Relaxed structures: AlB3P2As2

Films of AlB3P2As2 with (11-20) faces were cut to different thicknesses. Each has the bulk's composition, and bare surfaces. Indices refer to the conventional cell of the ordered crystal (P3m1). The in-plane lattice was held at the bulk's, and all atoms relaxed.

The (11-20) surface of AlB3P2As2 (P3m1), 5.1 Å film, relaxed in r2SCAN (VASP):
24
Lattice="11.6543 0 0 0 5.8937 0 0 0 16.3725" pbc="T T F"
As 1.698 5.089 5.983
As 5.449 2.843 6.278
Al 3.028 3.184 6.499
P 8.052 4.893 6.547
P 10.704 2.987 6.556
B 11.569 4.691 6.84
B 6.223 4.617 6.87
B 8.883 3.207 6.955
As 5.272 0.003 8.186
P 10.766 0.034 8.186
P 8.033 1.925 8.186
As 1.831 1.979 8.186
B 6.043 1.994 8.186
B 11.402 1.991 8.186
Al 2.757 5.68 8.186
B 8.756 5.884 8.186
B 8.883 3.207 9.417
B 6.223 4.617 9.503
B 11.569 4.691 9.532
P 10.704 2.987 9.816
P 8.052 4.893 9.825
Al 3.028 3.184 9.873
As 5.449 2.843 10.094
As 1.698 5.089 10.389

The (11-20) surface of AlB3P2As2 (P3m1), 5.1 Å film, relaxed in PBEsol (GPAW):
24
Lattice="11.6824 0 0 0 5.8488 0 0 0 16.3725" pbc="T T F"
As 1.635 5.026 6.02
As 5.5 2.814 6.276
P 8.081 4.869 6.548
P 10.728 2.97 6.581
Al 3.101 3.206 6.622
B 6.256 4.588 6.893
B 8.904 3.188 6.989
B 11.586 4.645 6.986
As 5.307 0.029 8.186
B 8.75 0.008 8.186
P 10.725 0.068 8.186
As 1.779 1.877 8.186
P 8.038 1.914 8.186
B 6.071 2.005 8.186
B 11.405 1.96 8.186
Al 2.818 5.559 8.186
B 8.904 3.188 9.383
B 11.586 4.645 9.387
B 6.256 4.588 9.48
P 10.728 2.97 9.791
Al 3.101 3.206 9.75
P 8.081 4.869 9.825
As 5.5 2.814 10.096
As 1.635 5.026 10.353

The (11-20) surface of AlB3P2As2 (P3m1), 6.7 Å film, relaxed in r2SCAN (VASP):
32
Lattice="11.6543 0 0 0 5.8937 0 0 0 18.0587" pbc="T T F"
As 1.651 5.057 5.805
As 5.437 2.876 6.304
Al 3 3.211 6.45
P 10.716 3.013 6.718
P 8.059 4.857 6.681
B 6.232 4.625 6.917
B 11.587 4.727 6.859
B 8.895 3.187 7.047
Al 2.839 5.754 7.871
As 1.87 1.988 8.136
B 6.055 1.961 8.147
As 5.308 0.007 8.164
B 8.774 0.023 8.215
P 10.791 0.029 8.182
P 8.058 1.929 8.209
B 11.444 1.941 8.222
B 8.774 2.97 9.843
P 8.058 4.876 9.85
B 11.444 4.888 9.836
As 5.308 2.953 9.895
P 10.791 2.976 9.876
As 1.87 4.935 9.923
B 6.055 4.908 9.912
Al 2.839 2.808 10.188
B 8.895 0.24 11.012
B 6.232 1.678 11.142
B 11.587 1.78 11.199
P 10.716 0.066 11.34
P 8.059 1.91 11.378
Al 3 0.265 11.609
As 5.437 5.822 11.755
As 1.651 2.11 12.253

The (11-20) surface of AlB3P2As2 (P3m1), 6.7 Å film, relaxed in PBEsol (GPAW):
32
Lattice="11.6824 0 0 0 5.8488 0 0 0 18.0587" pbc="T T F"
As 1.641 5.024 5.788
As 5.467 2.834 6.295
Al 3.012 3.179 6.453
P 10.744 2.995 6.731
P 8.077 4.829 6.69
B 6.249 4.581 6.93
B 11.62 4.703 6.866
B 8.919 3.165 7.056
Al 2.852 5.691 7.86
As 1.854 1.972 8.149
B 6.077 1.954 8.15
As 5.326 0.01 8.175
B 8.795 0.028 8.226
P 10.809 0.036 8.188
P 8.076 1.913 8.218
B 11.464 1.928 8.233
B 8.795 2.952 9.833
P 8.076 4.837 9.84
B 11.464 4.852 9.825
As 5.326 2.934 9.883
P 10.809 2.96 9.871
As 1.854 4.896 9.91
B 6.077 4.879 9.909
Al 2.852 2.767 10.199
B 8.919 0.24 11.003
B 6.249 1.656 11.128
B 11.62 1.778 11.193
P 10.744 0.071 11.328
P 8.077 1.904 11.369
Al 3.012 0.255 11.605
As 5.467 5.759 11.763
As 1.641 2.1 12.271

The (11-20) surface of AlB3P2As2 (P3m1), 8.4 Å film, relaxed in r2SCAN (VASP):
40
Lattice="11.6543 0 0 0 5.8937 0 0 0 19.745" pbc="T T F"
As 1.621 5.074 5.779
As 5.457 2.885 6.295
Al 3.002 3.23 6.342
P 10.697 3.005 6.699
P 8.075 4.872 6.677
B 6.252 4.631 6.912
B 11.583 4.711 6.869
B 8.897 3.2 7.066
Al 2.842 5.754 7.84
As 1.843 1.974 7.958
As 5.317 0.023 8.145
B 8.773 0.004 8.246
P 10.79 0.022 8.224
P 8.069 1.924 8.241
B 6.079 1.974 8.155
B 11.422 1.954 8.224
Al 2.931 2.845 9.872
As 5.377 2.935 9.872
P 10.801 2.923 9.872
B 8.765 2.954 9.872
As 1.87 4.946 9.872
B 6.076 4.911 9.872
P 8.099 4.93 9.872
B 11.433 4.882 9.872
B 8.773 0.004 11.499
P 10.79 0.022 11.521
P 8.069 1.924 11.504
B 11.422 1.954 11.521
As 5.317 0.023 11.6
B 6.079 1.974 11.59
As 1.843 1.974 11.787
Al 2.842 5.754 11.905
B 8.897 3.2 12.679
B 6.252 4.631 12.833
B 11.583 4.711 12.876
P 10.697 3.005 13.046
P 8.075 4.872 13.068
As 5.457 2.885 13.45
Al 3.002 3.23 13.403
As 1.621 5.074 13.966

The (11-20) surface of AlB3P2As2 (P3m1), 8.4 Å film, relaxed in PBEsol (GPAW):
40
Lattice="11.6824 0 0 0 5.8488 0 0 0 19.745" pbc="T T F"
As 1.612 5.047 5.774
As 5.488 2.843 6.293
Al 3.014 3.196 6.345
P 10.726 2.99 6.711
P 8.094 4.846 6.68
B 6.27 4.587 6.927
B 11.616 4.689 6.879
B 8.921 3.18 7.075
Al 2.857 5.678 7.841
As 1.826 1.951 7.965
As 5.337 0.026 8.157
P 10.808 0.028 8.228
P 8.09 1.909 8.249
B 11.441 1.941 8.236
B 6.104 1.966 8.158
B 8.794 0.007 8.252
Al 2.953 2.812 9.872
As 5.407 2.918 9.872
B 8.783 2.937 9.872
P 10.815 2.908 9.872
B 11.441 4.849 9.872
As 1.84 4.907 9.872
B 6.103 4.882 9.872
P 8.121 4.892 9.872
B 8.794 0.007 11.493
P 10.808 0.028 11.516
P 8.09 1.909 11.496
B 11.441 1.941 11.509
As 5.337 0.026 11.588
B 6.104 1.966 11.587
As 1.826 1.951 11.78
Al 2.857 5.678 11.904
B 8.921 3.18 12.67
B 6.27 4.587 12.818
B 11.616 4.689 12.866
P 10.726 2.99 13.034
P 8.094 4.846 13.065
Al 3.014 3.196 13.4
As 5.488 2.843 13.452
As 1.612 5.047 13.971
